Relaxed structures: InGaPSb

In InGaPSb, one Sb atom in 8 (next to 4 Ga) was replaced by Si, Ge or As. All runs used one cell of 32 atoms, in which the atoms and the lattice relaxed.

InGaPSb (P-4m2), relaxed in r2SCAN (VASP):
{"group": "P-4m2", "cell": {"a": 4.241, "c": 12.099}, "sites": [["Ga", "2g", 0, 0.5, 0.8717], ["In", "2g", 0, 0.5, 0.3534], ["P", "2e", 0, 0, 0.2319], ["Sb", "1b", 0.5, 0.5, 0], ["Sb", "1c", 0.5, 0.5, 0.5]]}

InGaPSb (P-4m2), relaxed in SOGGA (VASP):
{"group": "P-4m2", "cell": {"a": 4.207, "c": 11.987}, "sites": [["Ga", "2g", 0, 0.5, 0.871], ["In", "2g", 0, 0.5, 0.3528], ["P", "2e", 0, 0, 0.2316], ["Sb", "1b", 0.5, 0.5, 0], ["Sb", "1c", 0.5, 0.5, 0.5]]}

Si substituting for Sb (next to 4 Ga) in InGaPSb (P-4m2), 1 in 8, spin-polarized, relaxed in r2SCAN (VASP):
{"group": "I-4m2", "cell": {"a": 8.391, "c": 24.273}, "sites": [["Ga", "8i", 0, 0.2316, 0.0586], ["Ga", "8i", 0, 0.253, 0.564], ["In", "8i", 0, 0.2491, 0.8245], ["In", "8i", 0, 0.2522, 0.326], ["P", "16j", 0.2475, 0.2483, 0.1141], ["Sb", "2b", 0, 0, 0.5], ["Sb", "2c", 0, 0.5, 0.25], ["Sb", "2d", 0, 0.5, 0.75], ["Sb", "4e", 0, 0, 0.2514], ["Sb", "4f", 0, 0.5, 0.0015], ["Si", "2a", 0, 0, 0]]}

Si substituting for Sb (next to 4 Ga) in InGaPSb (P-4m2), 1 in 8, spin-polarized, relaxed in PBEsol (VASP):
{"group": "I-4m2", "cell": {"a": 8.356, "c": 24.149}, "sites": [["Ga", "8i", 0, 0.2314, 0.0588], ["Ga", "8i", 0, 0.2532, 0.5642], ["In", "8i", 0, 0.2491, 0.8245], ["In", "8i", 0, 0.2522, 0.326], ["P", "16j", 0.2473, 0.2483, 0.1141], ["Sb", "2b", 0, 0, 0.5], ["Sb", "2c", 0, 0.5, 0.25], ["Sb", "2d", 0, 0.5, 0.75], ["Sb", "4e", 0, 0, 0.2514], ["Sb", "4f", 0, 0.5, 0.0018], ["Si", "2a", 0, 0, 0]]}

Si substituting for Sb (next to 4 Ga) in InGaPSb (P-4m2), 1 in 8, spin-polarized, relaxed in SOGGA (VASP):
{"group": "I-4m2", "cell": {"a": 8.32, "c": 24.07}, "sites": [["Ga", "8i", 0, 0.2313, 0.0589], ["Ga", "8i", 0, 0.2532, 0.5642], ["In", "8i", 0, 0.249, 0.8246], ["In", "8i", 0, 0.2523, 0.3262], ["P", "16j", 0.2472, 0.2483, 0.1139], ["Sb", "2b", 0, 0, 0.5], ["Sb", "2c", 0, 0.5, 0.25], ["Sb", "2d", 0, 0.5, 0.75], ["Sb", "4e", 0, 0, 0.2515], ["Sb", "4f", 0, 0.5, 0.0019], ["Si", "2a", 0, 0, 0]]}

Ge substituting for Sb (next to 4 Ga) in InGaPSb (P-4m2), 1 in 8, relaxed in r2SCAN (VASP):
{"group": "I-4m2", "cell": {"a": 8.403, "c": 24.277}, "sites": [["Ga", "8i", 0, 0.2343, 0.0597], ["Ga", "8i", 0, 0.2524, 0.5641], ["Ge", "2a", 0, 0, 0], ["In", "8i", 0, 0.2496, 0.8243], ["In", "8i", 0, 0.2514, 0.3254], ["P", "16j", 0.2481, 0.2488, 0.1145], ["Sb", "2b", 0, 0, 0.5], ["Sb", "2c", 0, 0.5, 0.25], ["Sb", "2d", 0, 0.5, 0.75], ["Sb", "4e", 0, 0, 0.2509], ["Sb", "4f", 0, 0.5, 0.0012]]}

Ge substituting for Sb (next to 4 Ga) in InGaPSb (P-4m2), 1 in 8, relaxed in PBEsol (VASP):
{"group": "I-4m2", "cell": {"a": 8.37, "c": 24.157}, "sites": [["Ga", "8i", 0, 0.2341, 0.0599], ["Ga", "8i", 0, 0.2526, 0.5642], ["Ge", "2a", 0, 0, 0], ["In", "8i", 0, 0.2496, 0.8244], ["In", "8i", 0, 0.2513, 0.3254], ["P", "16j", 0.248, 0.2489, 0.1145], ["Sb", "2b", 0, 0, 0.5], ["Sb", "2c", 0, 0.5, 0.25], ["Sb", "2d", 0, 0.5, 0.75], ["Sb", "4e", 0, 0, 0.2508], ["Sb", "4f", 0, 0.5, 0.0015]]}

Ge substituting for Sb (next to 4 Ga) in InGaPSb (P-4m2), 1 in 8, relaxed in SOGGA (VASP):
{"group": "I-4m2", "cell": {"a": 8.334, "c": 24.078}, "sites": [["Ga", "8i", 0, 0.234, 0.0599], ["Ga", "8i", 0, 0.2527, 0.5642], ["Ge", "2a", 0, 0, 0], ["In", "8i", 0, 0.2496, 0.8246], ["In", "8i", 0, 0.2514, 0.3255], ["P", "16j", 0.2479, 0.2489, 0.1143], ["Sb", "2b", 0, 0, 0.5], ["Sb", "2c", 0, 0.5, 0.25], ["Sb", "2d", 0, 0.5, 0.75], ["Sb", "4e", 0, 0, 0.2509], ["Sb", "4f", 0, 0.5, 0.0016]]}

As substituting for Sb (next to 4 Ga) in InGaPSb (P-4m2), 1 in 8, relaxed in r2SCAN (VASP):
{"group": "I-4m2", "cell": {"a": 8.44, "c": 24.071}, "sites": [["As", "2a", 0, 0, 0], ["Ga", "8i", 0, 0.239, 0.0606], ["Ga", "8i", 0, 0.2515, 0.5643], ["In", "8i", 0, 0.2476, 0.8225], ["In", "8i", 0, 0.2541, 0.3255], ["P", "16j", 0.2466, 0.2471, 0.8854], ["Sb", "2b", 0, 0, 0.5], ["Sb", "2c", 0, 0.5, 0.25], ["Sb", "2d", 0, 0.5, 0.75], ["Sb", "4e", 0, 0, 0.2529], ["Sb", "4f", 0, 0.5, 0.0001]]}

As substituting for Sb (next to 4 Ga) in InGaPSb (P-4m2), 1 in 8, relaxed in PBEsol (VASP):
{"group": "I-4m2", "cell": {"a": 8.411, "c": 23.956}, "sites": [["As", "2a", 0, 0, 0], ["Ga", "8i", 0, 0.2389, 0.0609], ["Ga", "8i", 0, 0.2515, 0.5645], ["In", "8i", 0, 0.2475, 0.8226], ["In", "8i", 0, 0.2542, 0.3256], ["P", "16j", 0.2466, 0.2472, 0.8853], ["Sb", "2b", 0, 0, 0.5], ["Sb", "2c", 0, 0.5, 0.25], ["Sb", "2d", 0, 0.5, 0.75], ["Sb", "4e", 0, 0, 0.253], ["Sb", "4f", 0, 0.5, 0.0003]]}

As substituting for Sb (next to 4 Ga) in InGaPSb (P-4m2), 1 in 8, relaxed in SOGGA (VASP):
{"group": "I-4m2", "cell": {"a": 8.378, "c": 23.86}, "sites": [["As", "2a", 0, 0, 0], ["Ga", "8i", 0, 0.2387, 0.0609], ["Ga", "8i", 0, 0.2516, 0.5646], ["In", "8i", 0, 0.2472, 0.8227], ["In", "8i", 0, 0.2544, 0.3259], ["P", "16j", 0.2465, 0.247, 0.8855], ["Sb", "2b", 0, 0, 0.5], ["Sb", "2c", 0, 0.5, 0.25], ["Sb", "2d", 0, 0.5, 0.75], ["Sb", "4e", 0, 0, 0.2532], ["Sb", "4f", 0, 0.5, 0.0004]]}
